Computed properties of TaNb2WC2N2 (Pm)

TaNb2WC2N2 was derived from TaNb2WN4 (Amm2; itself made from NbN by substitution) by making a 2 + 2 superlattice of N and C (010) planes ({11-20} on the underlying hexagonal axes).

VASP relaxed the cell in r2SCAN, with PBE PAW potentials (C, N, Nb_sv, Ta_pv, W_sv), a 520 eV cutoff, Gaussian smearing of 0.1 eV. A copy was also relaxed with the machine-learned potential PET-OMAD-S.

Computing times, on virtual CPUs of a shared Intel Xeon server
Method | k-points | One run
r2SCAN (VASP) | 10×5×3 | not given
r2SCAN (GPAW) | 10×5×3 | 12 min on 8 CPUs
rSCAN (VASP) | 10×5×3 | not given
PET-OMAD-S | n/a | under 1 s on 1 CPU
One run is the wall time to compute the 16-atom cell from scratch, at fixed geometry with those k-points, plus any analysis of its bands, orbitals and charges, which differs between methods.

The formation energy's elemental references include diamond-cubic C. The density of states is a broadened average over interpolated bands, and can be 20% or more from the value at the Fermi level itself.

Formation energy (eV/atom): r2SCAN gives −0.772, PET-OMAD-S gives −0.784
Volume per atom (Å³): r2SCAN gives 10.92, PET-OMAD-S gives 10.73
Bulk modulus (GPa): PET-OMAD-S gives 311
Density of states within 0.4 eV of E_F (states/eV per atom): r2SCAN gives 0.38

It has no band gap in r2SCAN, and the states at the Fermi level are mainly Nb d and W d.

At 0 K, PET-OMAD-S finds no imaginary vibration in a supercell of 32 atoms.

The crystal is monoclinic (Pm). Its primitive cell in fractional coordinates:
a, b, c = 2.862, 5.933, 10.292 Å; α, β, γ = 90.02°, 90°, 90°
C 0 0.2421 0.5869
C 0 0.2527 0.0871
C 0 0.5027 0.833
C 0 0.5015 0.3295
N 0 0.7494 0.0855
N 0 0.7542 0.5852
N 0 0.9982 0.3311
N 0 0.999 0.8287
Nb 0.5 0.2491 0.4158
Nb 0.5 0.749 0.9158
Nb 0.5 0.2519 0.9158
Nb 0.5 0.7511 0.416
Ta 0.5 0.0001 0.1679
Ta 0.5 0.4995 0.6675
W 0.5 0.002 0.6665
W 0.5 0.4976 0.1675